Relaxed structures: WSe2

Biaxial strain was applied to a sheet of WSe2 in its plane. Positive strain is tensile. Only the atoms relaxed in the strained cells.

A sheet of WSe2, +1% biaxial strain in its plane, relaxed in PBEsol (ABINIT):
3
Lattice="3.3055 0 0 -1.6527 2.8626 0 0 0 16.3726" pbc="T T F"
Se 0 1.908 6.524
W 1.653 0.954 8.186
Se 0 1.908 9.849

A sheet of WSe2, +2% biaxial strain in its plane, relaxed in PBEsol (ABINIT):
3
Lattice="3.3382 0 0 -1.6691 2.8909 0 0 0 16.3726" pbc="T T F"
Se 0 1.927 6.536
W 1.669 0.964 8.186
Se 0 1.927 9.837

A sheet of WSe2, +4% biaxial strain in its plane, relaxed in PBEsol (ABINIT):
3
Lattice="3.4036 0 0 -1.7018 2.9476 0 0 0 16.3726" pbc="T T F"
Se 0 1.965 6.559
W 1.702 0.983 8.186
Se 0 1.965 9.813
